YHfN2 (R-3m)

The starting structure is a calculated one from the Alexandria database (agm002223279).

How was it computed?
The geometry is from r2SCAN (our DFT code, 500 eV cutoff) under symmetry constraints. Values from the hybrid HSE06 (our DFT code) follow a separate relaxation.

Computing times, on virtual CPUs of a shared AMD EPYC server
Method | k-points | One run
r2SCAN (our DFT code) | 13×13×13 | 42 s on 1 CPU
r2SCAN+SOC (our DFT code) | 13×13×13 | 84 s on 1 CPU
SCAN+rVV10 (VASP) | 13×13×13 | not given
HSE06 (our DFT code) | 11×11×11 | 30 s on 6 CPUs
One run is the wall time to compute the 4-atom cell from scratch, at fixed geometry with those k-points, plus any analysis of its bands, orbitals and charges, which differs between methods.

The plasma energy is the unscreened one, from the bands' slopes on the Fermi surface, which was sampled on a fine grid of its own, and not on the k-mesh. It is not the plasmon's energy, which is shifted by transitions between bands. Among metals that have been measured, Drude fits to optical data mostly come within 10% of such values for simple and noble metals. They are up to about 40% lower for transition metals and their compounds, and lower still for strongly correlated ones. The mean over directions is a root mean square. Spin-orbit coupling can matter with Hf: in tests on metals with 5d elements, it lowered the plasma energy by 5% typically and 17% at most. The resistivity is only the part that phonons cause in a perfect, ordered crystal, by the Boltzmann equation with harmonic phonons and no thermal expansion. In tests, half of 74 compounds measured 1.1 to 2 times r2SCAN's value, or 1.2 to 2.1 times PBEsol's, in part from their defects. A quarter measured more, carbides often several times as much, and a few about a third less than was computed. Spin-orbit coupling is left out, and can matter with Hf: in tests with Ta, W, Re, Ir and Pt, leaving it out put the resistivity 4 to 36% low. The mean over directions is the inverse of the mean conductivity, and is near a polycrystal's value. HSE06 tends to make a metal's bands too wide and its moments too large, so a GGA is often nearer to measurement.

Where are the atoms?
data_YHfN2
_symmetry_space_group_name_H-M 'R-3m'
_symmetry_Int_Tables_number 166
_cell_length_a 3.297
_cell_length_b 3.297
_cell_length_c 16.411
_cell_angle_alpha 90
_cell_angle_beta 90
_cell_angle_gamma 120
loop_
_atom_site_label
_atom_site_fract_x
_atom_site_fract_y
_atom_site_fract_z
N1 0 0 0.2417
Y1 0 0 0
Hf1 0 0 0.5

What is known of its stability?
At 0 K, r2SCAN finds no imaginary vibration in a supercell of 500 atoms.

What does the calculation predict?
Formation energy (eV/atom): r2SCAN gives −1.988, HSE06 gives −1.860
Volume per atom (Å³): r2SCAN gives 12.88, HSE06 gives 12.80
Resistivity from phonons at 300 K (mean over directions), in μΩ cm: r2SCAN gives 12.3
Drude plasma energy (mean over directions), in eV: r2SCAN gives 6.40

It has no band gap in r2SCAN, and the states at the Fermi level are mainly Hf d and Y d. It has none in HSE06 either.